Computed properties of WGeSn (C2/m)

This crystal was modelled from WGeSi (C2/m; itself made from WSi2 by substitution) by replacing Si by Sn.

Structure relaxed by r2SCAN in our DFT code. Also run on that structure: PBE (VASP). Relaxed separately: PBEsol (our DFT code) and the machine-learned potential MACE-MPA-0.

Computing times, on virtual CPUs of a shared Intel Xeon (Granite Rapids) server
Method | k-points | One run
r2SCAN (our DFT code) | 12×12×6 | 2.5 min on 2 CPUs
r2SCAN (VASP) | 12×12×6 | not given
PBEsol (our DFT code) | 12×12×6 | 3.6 min on 1 CPU
PBE (VASP) | 12×12×6 | not given
r2SCAN+SOC (our DFT code) | 12×12×6 | 4.6 min on 4 CPUs
MACE-MPA-0 | n/a | under 1 s on 1 CPU
One run is the wall time to compute the 6-atom cell from scratch, at fixed geometry with those k-points, plus any analysis of its bands, orbitals and charges, which differs between methods.

The density of states is a broadened average over interpolated bands, and can be 20% or more from the value at the Fermi level itself.

Method | Formation energy (eV/atom) | Volume per atom (Å³) | Bulk modulus (GPa) | Density of states at E_F (states/eV per atom)
r2SCAN | 0.342 | 17.29 | n/a | 0.25
PBEsol | 0.185 | 17.08 | n/a | 0.34
MACE-MPA-0 | 0.266 | 17.21 | 165 | n/a
PBE | n/a | n/a | n/a | 0.32

It has no band gap in r2SCAN, and the states at the Fermi level are mainly W d.

At 0 K, MACE-MPA-0 finds no imaginary vibration in a supercell of 48 atoms. In r2SCAN it is unstable against its elements.

The crystal is monoclinic (C2/m). Its primitive cell in fractional coordinates:
a, b, c = 4.967, 4.967, 6.987 Å; α, β, γ = 110.57°, 110.57°, 40.47°
Sn 0.6643 0.6643 0.5944
Sn 0.3357 0.3357 0.4056
Ge 0.6553 0.6553 0.0684
Ge 0.3447 0.3447 0.9316
W 0.9986 0.9986 0.7684
W 0.0014 0.0014 0.2316